Crystal record: Cd3Mg2S4Te (R3m)

This crystal was derived from Cd3Zn2S4Te (R3m; itself made from CdS by substitution) by replacing Zn by Mg.

r2SCAN: meta-GGA DFT (our DFT code), gave the structure
G0W0@r2SCAN: many-body GW (VASP), at the r2SCAN geometry

Computing times, on virtual CPUs of a shared AMD EPYC server
Method | k-points | One run
r2SCAN (our DFT code) | 7×7×7 | 3 min on 1 CPU
TM (VASP) | 7×7×7 | not given
mBJ (VASP) | 7×7×7 | not given
r2SCAN0 (our DFT code) | 4×4×4 | 2.1 min on 4 CPUs
HSE06 (VASP) | 4×4×4 | not given
G0W0@r2SCAN (VASP) | 3×3×3 | not given
One run is the wall time to compute the 10-atom cell from scratch, at fixed geometry with those k-points, plus any analysis of its bands, orbitals and charges, which differs between methods. Semilocal runs correct the energies, forces and stresses of HSE06 (VASP) for a coarse k-mesh, and a single run's time leaves them out.

The G0W0@r2SCAN gap is rough, as its basis and k-mesh aren't fully converged. Spin-orbit coupling is left out of the properties listed below, though the crystal holds Te. The formation energy's elemental references include the S8 molecule. For the thermal conductivity, force constants were fitted to randomly displaced supercells, with k-meshes of their own, for the phonons' Boltzmann equation with three-phonon, four-phonon and isotope scattering. The crystal is perfect, ordered and at its 0 K volume, and conduction and scattering by electrons are left out. With r2SCAN or PBEsol, half of about 90 measured crystals came within a fifth and nine in ten within a factor of 2, not counting the softest and most anharmonic, for which no value is given. A random alloy can conduct several times less than an ordered one, and tens of times less if its masses differ widely. A learned potential lacks long-range dipole forces, and is typically 10 to 25% from DFT.

Property | r2SCAN | G0W0@r2SCAN
Band gap (eV) | 1.00 | 1.87
Formation energy (eV/atom) | −1.025 | n/a
Volume per atom (Å³) | 26.22 | n/a
Mean lattice thermal conductivity at 300 K (W/(m K)) | 7.03 | n/a

In r2SCAN the gap is direct; the valence edge is mainly Te p; the conduction edge is mainly Cd s and S s. PBEsol in our DFT code disagrees on the band gap, giving 0.44 eV. r2SCAN0 typically makes a semiconductor's gap 0.7 eV too wide. The hybrid r2SCAN0 in our DFT code disagrees on the band gap, giving 2.34 eV.

At 0 K, r2SCAN finds no imaginary vibration at the zone centre.

The crystal is trigonal, R3m (No. 160, hexagonal axes), with a = 4.202 Å, c = 51.463 Å. Its sites are S 3a (0, 0, 0.0479), 3a (0, 0, 0.4466), 3a (0, 0, 0.2547), 3a (0, 0, 0.6492); Mg 3a (0, 0, 0.2072), 3a (0, 0, 0.6017); Cd 3a (0, 0, 0.9985), 3a (0, 0, 0.3972), 3a (0, 0, 0.7961); Te 3a (0, 0, 0.8508).